Relaxed structures: Mg2GeO4

Hydrostatic pressure was applied to Mg2GeO4. The atoms and the lattice relaxed at each pressure.

Mg2GeO4 (Fd-3m), relaxed in WC (SIESTA):
{"group": "Fd-3m", "origin": 2, "cell": {"a": 8.319}, "sites": [["Ge", "8b", 0.125, 0.125, 0.625], ["Mg", "16c", 0, 0, 0], ["O", "32e", 0.0007, 0.0007, 0.2493]]}

Mg2GeO4 (Fd-3m), at 2.5 GPa, relaxed in HSE06 (VASP):
{"group": "Fd-3m", "origin": 2, "cell": {"a": 8.205}, "sites": [["Ge", "8b", 0.125, 0.125, 0.625], ["Mg", "16c", 0, 0, 0], ["O", "32e", 0.0003, 0.0003, 0.7497]]}

Mg2GeO4 (Fd-3m), at 2.5 GPa, relaxed in PBEsol (Quantum ESPRESSO):
{"group": "Fd-3m", "origin": 2, "cell": {"a": 8.231}, "sites": [["Ge", "8b", 0.125, 0.125, 0.625], ["Mg", "16c", 0, 0, 0], ["O", "32e", 0.0002, 0.0002, 0.2498]]}

Mg2GeO4 (Fd-3m), at 2.5 GPa, relaxed in r2SCAN (VASP):
{"group": "Fd-3m", "origin": 2, "cell": {"a": 8.206}, "sites": [["Ge", "8b", 0.125, 0.125, 0.625], ["Mg", "16c", 0, 0, 0], ["O", "32e", 0.0003, 0.0003, 0.2497]]}

Mg2GeO4 (Fd-3m), at 2.5 GPa, relaxed in r2SCAN+D3(BJ) (VASP):
{"group": "Fd-3m", "origin": 2, "cell": {"a": 8.179}, "sites": [["Ge", "8b", 0.125, 0.125, 0.625], ["Mg", "16c", 0, 0, 0], ["O", "32e", 0.0004, 0.0004, 0.2496]]}

Mg2GeO4 (Fd-3m), at 2.5 GPa, relaxed in WC (SIESTA):
{"group": "Fd-3m", "origin": 2, "cell": {"a": 8.277}, "sites": [["Ge", "8b", 0.125, 0.125, 0.625], ["Mg", "16c", 0, 0, 0], ["O", "32e", 0.0009, 0.0009, 0.2491]]}

Mg2GeO4 (Fd-3m), at 5 GPa, relaxed in HSE06 (VASP):
{"group": "Fd-3m", "origin": 2, "cell": {"a": 8.17}, "sites": [["Ge", "8b", 0.125, 0.125, 0.625], ["Mg", "16c", 0, 0, 0], ["O", "32e", 0.0001, 0.0001, 0.7499]]}

Mg2GeO4 (Fd-3m), at 5 GPa, relaxed in PBEsol (Quantum ESPRESSO):
{"group": "Fd-3m", "origin": 2, "cell": {"a": 8.193}, "sites": [["Ge", "8b", 0.125, 0.125, 0.625], ["Mg", "16c", 0, 0, 0], ["O", "32e", 0.0004, 0.0004, 0.2496]]}

Mg2GeO4 (Fd-3m), at 5 GPa, relaxed in r2SCAN (VASP):
{"group": "Fd-3m", "origin": 2, "cell": {"a": 8.171}, "sites": [["Ge", "8b", 0.125, 0.125, 0.625], ["Mg", "16c", 0, 0, 0], ["O", "32e", 0.0004, 0.0004, 0.2496]]}

Mg2GeO4 (Fd-3m), at 5 GPa, relaxed in r2SCAN+D3(BJ) (VASP):
{"group": "Fd-3m", "origin": 2, "cell": {"a": 8.145}, "sites": [["Ge", "8b", 0.125, 0.125, 0.625], ["Mg", "16c", 0, 0, 0], ["O", "32e", 0.0005, 0.0005, 0.2495]]}

Mg2GeO4 (Fd-3m), at 5 GPa, relaxed in WC (SIESTA):
{"group": "Fd-3m", "origin": 2, "cell": {"a": 8.239}, "sites": [["Ge", "8b", 0.125, 0.125, 0.625], ["Mg", "16c", 0, 0, 0], ["O", "32e", 0.001, 0.001, 0.249]]}

Mg2GeO4 (Fd-3m), at 7.5 GPa, relaxed in HSE06 (VASP):
{"group": "Fd-3m", "origin": 2, "cell": {"a": 8.137}, "sites": [["Ge", "8b", 0.125, 0.125, 0.625], ["Mg", "16c", 0, 0, 0], ["O", "32e", 0, 0, 0.25]]}

Mg2GeO4 (Fd-3m), at 7.5 GPa, relaxed in PBEsol (Quantum ESPRESSO):
{"group": "Fd-3m", "origin": 2, "cell": {"a": 8.158}, "sites": [["Ge", "8b", 0.125, 0.125, 0.625], ["Mg", "16c", 0, 0, 0], ["O", "32e", 0.0005, 0.0005, 0.2495]]}

Mg2GeO4 (Fd-3m), at 7.5 GPa, relaxed in r2SCAN (VASP):
{"group": "Fd-3m", "origin": 2, "cell": {"a": 8.138}, "sites": [["Ge", "8b", 0.125, 0.125, 0.625], ["Mg", "16c", 0, 0, 0], ["O", "32e", 0.0006, 0.0006, 0.2494]]}

Mg2GeO4 (Fd-3m), at 7.5 GPa, relaxed in r2SCAN+D3(BJ) (VASP):
{"group": "Fd-3m", "origin": 2, "cell": {"a": 8.113}, "sites": [["Ge", "8b", 0.125, 0.125, 0.625], ["Mg", "16c", 0, 0, 0], ["O", "32e", 0.0007, 0.0007, 0.2493]]}

Mg2GeO4 (Fd-3m), at 7.5 GPa, relaxed in WC (SIESTA):
{"group": "Fd-3m", "origin": 2, "cell": {"a": 8.203}, "sites": [["Ge", "8b", 0.125, 0.125, 0.625], ["Mg", "16c", 0, 0, 0], ["O", "32e", 0.0012, 0.0012, 0.2488]]}

Mg2GeO4 (Fd-3m), at 10 GPa, relaxed in HSE06 (VASP):
{"group": "Fd-3m", "origin": 2, "cell": {"a": 8.106}, "sites": [["Ge", "8b", 0.125, 0.125, 0.625], ["Mg", "16c", 0, 0, 0], ["O", "32e", 0.0002, 0.0002, 0.2498]]}

Mg2GeO4 (Fd-3m), at 10 GPa, relaxed in PBEsol (Quantum ESPRESSO):
{"group": "Fd-3m", "origin": 2, "cell": {"a": 8.125}, "sites": [["Ge", "8b", 0.125, 0.125, 0.625], ["Mg", "16c", 0, 0, 0], ["O", "32e", 0.0007, 0.0007, 0.2493]]}

Mg2GeO4 (Fd-3m), at 10 GPa, relaxed in r2SCAN (VASP):
{"group": "Fd-3m", "origin": 2, "cell": {"a": 8.106}, "sites": [["Ge", "8b", 0.125, 0.125, 0.625], ["Mg", "16c", 0, 0, 0], ["O", "32e", 0.0007, 0.0007, 0.2493]]}

Mg2GeO4 (Fd-3m), at 10 GPa, relaxed in r2SCAN+D3(BJ) (VASP):
{"group": "Fd-3m", "origin": 2, "cell": {"a": 8.083}, "sites": [["Ge", "8b", 0.125, 0.125, 0.625], ["Mg", "16c", 0, 0, 0], ["O", "32e", 0.0008, 0.0008, 0.2492]]}

Mg2GeO4 (Fd-3m), at 10 GPa, relaxed in WC (SIESTA):
{"group": "Fd-3m", "origin": 2, "cell": {"a": 8.168}, "sites": [["Ge", "8b", 0.125, 0.125, 0.625], ["Mg", "16c", 0, 0, 0], ["O", "32e", 0.0013, 0.0013, 0.2487]]}
